Relaxed structures: Ti2NbCo6Pt3

In Ti2NbCo6Pt3, one Pt atom in 6 (next to 8 Co, 2 Nb and 2 Ti) was replaced by Fe, Ni or Cu. All runs used one cell of 24 atoms, in which the atoms and the lattice relaxed.

Ti2NbCo6Pt3 (Pm), relaxed in r2SCAN:
{"group": "Pm", "cell": {"a": 5.231, "b": 3.698, "c": 8.248, "beta": 107.84}, "sites": [["Co", "1a", 0.1607, 0, 0.333], ["Co", "1a", 0.8345, 0, 0.672], ["Co", "1b", 0.1618, 0.5, 0.8308], ["Co", "1b", 0.5028, 0.5, 0.5046], ["Co", "1b", 0.6753, 0.5, 0.8302], ["Co", "1b", 0.8324, 0.5, 0.1672], ["Nb", "1a", 0.3524, 0, 0.664], ["Pt", "1a", 0.5072, 0, 0.9973], ["Pt", "1b", 0.3234, 0.5, 0.1715], ["Pt", "1b", 0.996, 0.5, 0.4997], ["Ti", "1a", 0.6634, 0, 0.3404], ["Ti", "1a", 0.99, 0, 0.9893]]}

Ti2NbCo6Pt3 (Pm), relaxed in PBEsol:
{"group": "Pm", "cell": {"a": 5.207, "b": 3.68, "c": 8.203, "beta": 107.72}, "sites": [["Co", "1a", 0.1606, 0, 0.333], ["Co", "1a", 0.8348, 0, 0.6716], ["Co", "1b", 0.1618, 0.5, 0.8307], ["Co", "1b", 0.5034, 0.5, 0.5044], ["Co", "1b", 0.6755, 0.5, 0.8299], ["Co", "1b", 0.8321, 0.5, 0.1672], ["Nb", "1a", 0.3522, 0, 0.6641], ["Pt", "1a", 0.5067, 0, 0.9976], ["Pt", "1b", 0.3231, 0.5, 0.1716], ["Pt", "1b", 0.9965, 0.5, 0.4997], ["Ti", "1a", 0.6637, 0, 0.3405], ["Ti", "1a", 0.9896, 0, 0.9897]]}

Fe substituting for Pt (next to 8 Co, 2 Nb and 2 Ti) in Ti2NbCo6Pt3 (Pm), 1 in 6, spin-polarized, relaxed in r2SCAN:
24
Lattice="-5.2424 3.7258 0.0037 -5.2424 -3.7258 0.0037 2.6156 0 7.8602" pbc="T T T"
Pt -6.506 1.863 1.349
Co -3.94 1.863 1.319
Pt -6.502 -1.863 1.362
Co -3.926 -1.863 1.395
Co -5.19 -0.006 2.626
Co 0.053 0.006 2.622
Ti -7.844 0.04 2.714
Ti -2.601 -0.04 2.711
Pt -3.897 1.863 3.949
Co -6.522 -1.863 3.965
Fe -3.89 -1.863 3.974
Co -1.317 -1.863 3.952
Nb -5.312 -0.031 5.211
Co -2.626 -0.017 5.247
Nb -0.07 0.031 5.207
Co -7.868 0.017 5.251
Co -3.947 -1.863 6.508
Co -1.381 -1.863 6.5
Co -3.899 1.863 6.549
Co -1.387 1.863 6.511
Ti -7.868 0.021 7.761
Pt -5.309 0.001 7.85
Ti -2.626 -0.021 7.757
Pt -0.066 -0.001 7.846

Fe substituting for Pt (next to 8 Co, 2 Nb and 2 Ti) in Ti2NbCo6Pt3 (Pm), 1 in 6, spin-polarized, relaxed in PBEsol:
24
Lattice="-5.1855 3.6601 0.0342 -5.1855 -3.6601 0.0342 2.5414 0 7.7635" pbc="T T T"
Co -3.891 1.83 1.326
Pt -6.432 -1.83 1.393
Co -3.88 -1.83 1.379
Pt -6.416 1.83 1.386
Co -5.144 -0.032 2.647
Co 0.041 0.032 2.612
Ti -2.612 -0.055 2.695
Ti -7.798 0.055 2.729
Fe -3.903 -1.83 3.925
Co -1.368 -1.83 3.936
Pt -3.898 1.83 3.91
Co -6.493 -1.83 3.963
Nb -0.099 0.05 5.141
Nb -5.285 -0.05 5.175
Co -2.641 -0.025 5.22
Co -7.827 0.025 5.254
Co -3.924 -1.83 6.449
Co -1.394 -1.83 6.439
Co -3.905 1.83 6.486
Co -1.397 1.83 6.46
Ti -7.802 0.009 7.749
Ti -2.617 -0.009 7.715
Pt -5.279 0.005 7.793
Pt -0.093 -0.005 7.759

Ni substituting for Pt (next to 8 Co, 2 Nb and 2 Ti) in Ti2NbCo6Pt3 (Pm), 1 in 6, spin-polarized, relaxed in r2SCAN:
24
Lattice="-5.2455 3.6999 -0.0356 -5.2455 -3.6999 -0.0356 2.6763 0 7.9034" pbc="T T T"
Pt -6.518 -1.85 1.319
Pt -6.487 1.85 1.305
Co -3.936 1.85 1.303
Co -3.934 -1.85 1.356
Co -5.187 -0.037 2.604
Co 0.059 0.037 2.639
Ti -2.611 -0.055 2.689
Ti -7.857 0.055 2.653
Co -6.5 -1.85 3.926
Ni -3.893 -1.85 3.943
Pt -3.879 1.85 3.923
Co -1.313 -1.85 3.97
Co -7.838 0.039 5.203
Nb -5.273 -0.045 5.195
Co -2.592 -0.039 5.238
Nb -0.027 0.045 5.23
Co -3.863 -1.85 6.487
Co -1.29 -1.85 6.517
Co -3.843 1.85 6.522
Co -1.327 1.85 6.543
Ti -7.791 0.024 7.731
Pt -5.235 0.005 7.83
Ti -2.545 -0.024 7.766
Pt 0.01 -0.005 7.866

Ni substituting for Pt (next to 8 Co, 2 Nb and 2 Ti) in Ti2NbCo6Pt3 (Pm), 1 in 6, spin-polarized, relaxed in PBEsol:
24
Lattice="-5.183 3.6591 0.031 -5.183 -3.6591 0.031 2.545 0 7.7615" pbc="T T T"
Co -3.89 1.83 1.321
Pt -6.433 -1.83 1.388
Co -3.89 -1.83 1.367
Pt -6.416 1.83 1.384
Co -5.151 -0.03 2.634
Co 0.032 0.03 2.603
Ti -2.61 -0.054 2.692
Ti -7.793 0.054 2.723
Co -6.49 -1.83 3.948
Ni -3.898 -1.83 3.92
Co -1.35 -1.83 3.942
Pt -3.891 1.83 3.907
Nb -0.098 0.047 5.138
Nb -5.281 -0.047 5.169
Co -2.627 -0.026 5.224
Co -7.81 0.026 5.255
Co -1.384 -1.83 6.442
Co -3.905 -1.83 6.451
Co -3.901 1.83 6.481
Co -1.393 1.83 6.455
Ti -7.794 0.008 7.742
Ti -2.611 -0.008 7.71
Pt -5.271 0.003 7.786
Pt -0.088 -0.003 7.755

Cu substituting for Pt (next to 8 Co, 2 Nb and 2 Ti) in Ti2NbCo6Pt3 (Pm), 1 in 6, spin-polarized, relaxed in r2SCAN:
24
Lattice="-5.2486 3.7024 -0.0035 -5.2486 -3.7024 -0.0035 2.6298 0 7.8948" pbc="T T T"
Pt -6.508 -1.851 1.348
Co -3.936 1.851 1.327
Co -3.931 -1.851 1.386
Pt -6.497 1.851 1.355
Co -5.189 -0.035 2.635
Co 0.059 0.035 2.639
Ti -7.839 0.013 2.692
Ti -2.59 -0.013 2.695
Co -6.526 -1.851 3.968
Cu -3.91 -1.851 3.972
Co -1.334 -1.851 3.971
Pt -3.908 1.851 3.95
Nb -5.346 -0.004 5.247
Co -7.887 0.024 5.268
Co -2.638 -0.024 5.271
Nb -0.097 0.004 5.251
Co -3.924 -1.851 6.522
Co -1.354 -1.851 6.529
Co -1.358 1.851 6.542
Co -3.909 1.851 6.557
Ti -7.846 0.001 7.78
Ti -2.598 -0.001 7.784
Pt -5.29 0.007 7.873
Pt -0.042 -0.007 7.877

Cu substituting for Pt (next to 8 Co, 2 Nb and 2 Ti) in Ti2NbCo6Pt3 (Pm), 1 in 6, spin-polarized, relaxed in PBEsol:
24
Lattice="-5.1949 3.673 0.0427 -5.1949 -3.673 0.0427 2.5335 0 7.7771" pbc="T T T"
Co -3.895 1.836 1.337
Pt -6.44 -1.836 1.4
Co -3.894 -1.836 1.386
Pt -6.429 1.836 1.403
Co -5.16 -0.028 2.649
Co 0.035 0.028 2.607
Ti -7.787 0.019 2.732
Ti -2.592 -0.019 2.689
Cu -3.912 -1.836 3.941
Co -1.361 -1.836 3.943
Pt -3.909 1.836 3.929
Co -6.508 -1.836 3.98
Nb -5.333 -0.014 5.211
Co -2.655 -0.022 5.247
Nb -0.138 0.014 5.169
Co -7.85 0.022 5.29
Co -3.94 -1.836 6.476
Co -1.411 -1.836 6.463
Co -3.932 1.836 6.51
Co -1.42 1.836 6.473
Ti -2.635 0 7.734
Ti -7.83 0 7.777
Pt -5.301 0.003 7.822
Pt -0.107 -0.003 7.779
